Relaxed structures: Pb4CdS3Se2

In Pb4CdS3Se2, every Cd atom was replaced by Mg, Zn or Hg. Each began in the structure of Pb4CdS3Se2, and the atoms and the lattice relaxed within its symmetry.

Pb4CdS3Se2 (I4mm), relaxed in optB86b-vdW (VASP):
{"group": "I4mm", "cell": {"a": 4.215, "c": 29.589}, "sites": [["Cd", "2a", 0, 0, 0.3969], ["Pb", "2a", 0, 0, 0.2009], ["Pb", "2a", 0, 0, 0.601], ["Pb", "2a", 0, 0, 0.8012], ["Pb", "2a", 0, 0, 0.9999], ["S", "2a", 0, 0, 0.1029], ["S", "2a", 0, 0, 0.3057], ["S", "2a", 0, 0, 0.6987], ["Se", "2a", 0, 0, 0.4929], ["Se", "2a", 0, 0, 0.8999]]}

Pb4CdS3Se2 (I4mm), relaxed in r2SCAN-L (VASP):
{"group": "I4mm", "cell": {"a": 4.241, "c": 29.773}, "sites": [["Cd", "2a", 0, 0, 0.3971], ["Pb", "2a", 0, 0, 0.2001], ["Pb", "2a", 0, 0, 0.6017], ["Pb", "2a", 0, 0, 0.8022], ["Pb", "2a", 0, 0, 0.9988], ["S", "2a", 0, 0, 0.1039], ["S", "2a", 0, 0, 0.3073], ["S", "2a", 0, 0, 0.6976], ["Se", "2a", 0, 0, 0.4916], ["Se", "2a", 0, 0, 0.8997]]}

Pb4CdS3Se2 (I4mm), relaxed in HSEsol (our DFT code):
{"group": "I4mm", "cell": {"a": 4.182, "c": 29.344}, "sites": [["Cd", "2a", 0, 0, 0.3971], ["Pb", "2a", 0, 0, 0.2001], ["Pb", "2a", 0, 0, 0.6016], ["Pb", "2a", 0, 0, 0.8023], ["Pb", "2a", 0, 0, 0.9985], ["S", "2a", 0, 0, 0.1038], ["S", "2a", 0, 0, 0.3076], ["S", "2a", 0, 0, 0.6977], ["Se", "2a", 0, 0, 0.4914], ["Se", "2a", 0, 0, 0.8998]]}

Pb4MgS3Se2 (I4mm), relaxed in LDA (CP2K):
{"group": "I4mm", "cell": {"a": 4.109, "c": 28.875}, "sites": [["Mg", "2a", 0, 0, 0.3971], ["Pb", "2a", 0, 0, 0.2007], ["Pb", "2a", 0, 0, 0.6011], ["Pb", "2a", 0, 0, 0.8014], ["Pb", "2a", 0, 0, 0.9995], ["S", "2a", 0, 0, 0.1028], ["S", "2a", 0, 0, 0.3075], ["S", "2a", 0, 0, 0.6984], ["Se", "2a", 0, 0, 0.4919], ["Se", "2a", 0, 0, 0.8997]]}

Pb4HgS3Se2 (I4mm), unstable to distortion according to a learned potential, relaxed in optB86b-vdW (VASP):
{"group": "I4mm", "cell": {"a": 4.213, "c": 29.738}, "sites": [["Hg", "2a", 0, 0, 0.3968], ["Pb", "2a", 0, 0, 0.0004], ["Pb", "2a", 0, 0, 0.2007], ["Pb", "2a", 0, 0, 0.6016], ["Pb", "2a", 0, 0, 0.8004], ["S", "2a", 0, 0, 0.1019], ["S", "2a", 0, 0, 0.3019], ["S", "2a", 0, 0, 0.6997], ["Se", "2a", 0, 0, 0.4965], ["Se", "2a", 0, 0, 0.8999]]}

Pb4HgS3Se2 (I4mm), unstable to distortion according to a learned potential, relaxed in r2SCAN-L (VASP):
{"group": "I4mm", "cell": {"a": 4.246, "c": 29.886}, "sites": [["Hg", "2a", 0, 0, 0.3967], ["Pb", "2a", 0, 0, 0.2003], ["Pb", "2a", 0, 0, 0.602], ["Pb", "2a", 0, 0, 0.801], ["Pb", "2a", 0, 0, 0.9996], ["S", "2a", 0, 0, 0.103], ["S", "2a", 0, 0, 0.3033], ["S", "2a", 0, 0, 0.6989], ["Se", "2a", 0, 0, 0.4953], ["Se", "2a", 0, 0, 0.8999]]}

Pb4HgS3Se2 (I4mm), unstable to distortion according to a learned potential, relaxed in r2SCAN+SOC (our DFT code):
{"group": "I4mm", "cell": {"a": 4.241, "c": 29.663}, "sites": [["Hg", "2a", 0, 0, 0.3971], ["Pb", "2a", 0, 0, 0.1996], ["Pb", "2a", 0, 0, 0.6022], ["Pb", "2a", 0, 0, 0.8027], ["Pb", "2a", 0, 0, 0.998], ["S", "2a", 0, 0, 0.1041], ["S", "2a", 0, 0, 0.3071], ["S", "2a", 0, 0, 0.6976], ["Se", "2a", 0, 0, 0.4919], ["Se", "2a", 0, 0, 0.8998]]}

Pb4HgS3Se2 (I4mm), unstable to distortion according to a learned potential, relaxed in HSEsol (our DFT code):
{"group": "I4mm", "cell": {"a": 4.189, "c": 29.314}, "sites": [["Hg", "2a", 0, 0, 0.3971], ["Pb", "2a", 0, 0, 0.2002], ["Pb", "2a", 0, 0, 0.6016], ["Pb", "2a", 0, 0, 0.8022], ["Pb", "2a", 0, 0, 0.9986], ["S", "2a", 0, 0, 0.1036], ["S", "2a", 0, 0, 0.3064], ["S", "2a", 0, 0, 0.6981], ["Se", "2a", 0, 0, 0.4923], ["Se", "2a", 0, 0, 0.9]]}

Pb4MgS3Se2 (I4mm), held on the lattice of Pb4CdS3Se2, relaxed in r2SCAN (our DFT code):
{"group": "I4mm", "cell": {"a": 4.236, "c": 29.736}, "sites": [["Mg", "2a", 0, 0, 0.397], ["Pb", "2a", 0, 0, 0.1997], ["Pb", "2a", 0, 0, 0.6017], ["Pb", "2a", 0, 0, 0.8038], ["Pb", "2a", 0, 0, 0.9973], ["S", "2a", 0, 0, 0.1048], ["S", "2a", 0, 0, 0.3116], ["S", "2a", 0, 0, 0.6965], ["Se", "2a", 0, 0, 0.4882], ["Se", "2a", 0, 0, 0.8996]]}

Pb4MgS3Se2 (I4mm), held on the lattice of Pb4CdS3Se2, relaxed in PBEsol (our DFT code):
{"group": "I4mm", "cell": {"a": 4.181, "c": 29.339}, "sites": [["Mg", "2a", 0, 0, 0.3967], ["Pb", "2a", 0, 0, 0.2007], ["Pb", "2a", 0, 0, 0.6009], ["Pb", "2a", 0, 0, 0.8024], ["Pb", "2a", 0, 0, 0.9989], ["S", "2a", 0, 0, 0.1035], ["S", "2a", 0, 0, 0.3093], ["S", "2a", 0, 0, 0.6979], ["Se", "2a", 0, 0, 0.4899], ["Se", "2a", 0, 0, 0.8998]]}

Pb4MgS3Se2 (I4mm), held on the lattice of Pb4CdS3Se2, relaxed in HSE06 (our DFT code):
{"group": "I4mm", "cell": {"a": 4.234, "c": 29.733}, "sites": [["Mg", "2a", 0, 0, 0.3969], ["Pb", "2a", 0, 0, 0.1991], ["Pb", "2a", 0, 0, 0.6022], ["Pb", "2a", 0, 0, 0.8044], ["Pb", "2a", 0, 0, 0.9967], ["S", "2a", 0, 0, 0.1049], ["S", "2a", 0, 0, 0.312], ["S", "2a", 0, 0, 0.6963], ["Se", "2a", 0, 0, 0.4879], ["Se", "2a", 0, 0, 0.8997]]}

Pb4MgS3Se2 (I4mm), held on the lattice of Pb4CdS3Se2, relaxed in LDA (CP2K):
{"group": "I4mm", "cell": {"a": 4.118, "c": 28.968}, "sites": [["Mg", "2a", 0, 0, 0.3971], ["Pb", "2a", 0, 0, 0.2005], ["Pb", "2a", 0, 0, 0.6012], ["Pb", "2a", 0, 0, 0.8015], ["Pb", "2a", 0, 0, 0.9994], ["S", "2a", 0, 0, 0.1029], ["S", "2a", 0, 0, 0.3076], ["S", "2a", 0, 0, 0.6984], ["Se", "2a", 0, 0, 0.4918], ["Se", "2a", 0, 0, 0.8997]]}
